Crystal record: Nb2TiVS2O6 (Amm2)

This crystal was modelled from W2TiVO8 (Cmmm; itself made from TiO2 by substitution) by replacing W by Nb, then replacing 25% of the O by S in an ordered pattern.

Structure relaxed by r2SCAN in our DFT code. Also run on that structure: the hybrid HSE06 (our DFT code).

Computing times, on virtual CPUs of a shared AMD EPYC server
Method | k-points | One run
r2SCAN (our DFT code) | 7×7×6 | 1.8 min on 2 CPUs
r2SCAN (VASP) | 7×7×6 | not given
MS0 (VASP) | 7×7×6 | not given
HSE06 (our DFT code) | 7×7×6 | 3.2 min on 12 CPUs
One run is the wall time to compute the 12-atom cell from scratch, at fixed geometry with those k-points, plus any analysis of its bands, orbitals and charges, which differs between methods.

A machine-learned potential finds that this structure, once disturbed, distorts and gains at least 12 meV per atom. r2SCAN tends to overstate a metal's moments. The formation energy's elemental references include the S8 molecule. HSE06 tends to make a metal's bands too wide and its moments too large, so a GGA is often nearer to measurement. The density of states is a broadened average over interpolated bands, and can be 20% or more from the value at the Fermi level itself. Bulk Nb2TiVS2O6 was computed with parallel spins. At its relaxed geometry under PBEsol, the lower of two antiparallel starts ends about 15 meV per magnetic atom higher, and no other order was tried. That test may not hold for r2SCAN, which finds much larger moments.

The crystal is orthorhombic (Amm2). Its primitive cell in POSCAR format:
Nb2TiVS2O6
1.0
3.2477 -3.8781 0
3.2477 3.8781 0
0 0 6.1112
O S Ti V Nb
6 2 1 1 2
Direct
0.309 0.691 0
0.8087 0.8087 0.7597
0.1913 0.1913 0.7597
0.8087 0.8087 0.2403
0.1913 0.1913 0.2403
0.6833 0.3167 0.5
0.73 0.27 0
0.2677 0.7323 0.5
0.0634 0.9366 0
0.9443 0.0557 0.5
0.5012 0.4988 0.7486
0.5012 0.4988 0.2514

Formation energy (eV/atom): r2SCAN gives −2.352
Spin moment per atom (μB): r2SCAN gives 0.17, HSE06 gives 0.18
Volume per atom (Å³): r2SCAN gives 12.83
Density of states within 0.4 eV of E_F (states/eV per atom): r2SCAN gives 0.17, HSE06 gives 0.08

It has no band gap in r2SCAN. It has none in HSE06 either. Local-orbital AM05 in the program SIESTA disagrees on the density of states within 0.4 eV of E_F, giving 0.42 states/eV per atom. PBEsol in our DFT code disagrees on the density of states within 0.4 eV of E_F, giving 0.41 states/eV per atom. PBEsol+DMFT in the program w2dynamics has no result, as it moved more charge than its fixed density allows.

At 0 K, PBEsol in our DFT code finds it unstable, with imaginary vibration at the zone centre (down to 104i cm⁻¹).